PtFe5 (C2/m)

PtFe5 was built from MnFe5 (Cm) by replacing Mn by Pt.

How was it computed?
The geometry is from PBEsol (VASP, 450 eV cutoff) under symmetry constraints. Single-point runs followed with EV93 (VASP). Values from the hybrid HSE06 (our DFT code) and r2SCAN (our DFT code) follow a separate relaxation.

Computing times, on virtual CPUs of a shared AMD EPYC server
Method | k-points | One run
PBEsol (VASP) | 14×14×7 | not given
EV93 (VASP) | 14×14×7 | not given
r2SCAN (our DFT code) | 14×14×7 | 92 s on 2 CPUs
HSE06 (our DFT code) | 11×11×6 | 1.8 min on 16 CPUs
One run is the wall time to compute the 6-atom cell from scratch, at fixed geometry with those k-points, plus any analysis of its bands, orbitals and charges, which differs between methods.

HSE06 tends to make a metal's bands too wide and its moments too large, so a GGA is often nearer to measurement. EV93 is Engel and Vosko's GGA, whose exchange was fitted to atoms' potentials and not to energies. The density of states is a broadened average over interpolated bands, and can be 20% or more from the value at the Fermi level itself. The spins were started parallel.

Where are the atoms?
data_PtFe5
_symmetry_space_group_name_H-M 'C2/m'
_symmetry_Int_Tables_number 12
_cell_length_a 9.159
_cell_length_b 2.862
_cell_length_c 5.788
_cell_angle_alpha 90
_cell_angle_beta 108.32
_cell_angle_gamma 90
loop_
_atom_site_label
_atom_site_fract_x
_atom_site_fract_y
_atom_site_fract_z
Pt1 0 0 0
Fe1 0 0 0.5
Fe2 0.3305 0 0.6533
Fe3 0.3262 0 0.175

What does the calculation predict?
Property | Method and value
Formation energy (eV/atom) | PBEsol gives −0.030, r2SCAN gives −0.153
Spin moment per atom (μB) | PBEsol gives 2.26, HSE06 gives 2.56, r2SCAN gives 2.45, EV93 gives 2.31
Volume per atom (Å³) | PBEsol gives 12.00, HSE06 gives 12.90, r2SCAN gives 12.52
Density of states at E_F (states/eV per atom) | PBEsol gives 0.79, HSE06 gives 0.31, r2SCAN gives 0.44, EV93 gives 0.60

It has no band gap in PBEsol, and the states at the Fermi level are mainly Fe d. It has none in HSE06 either.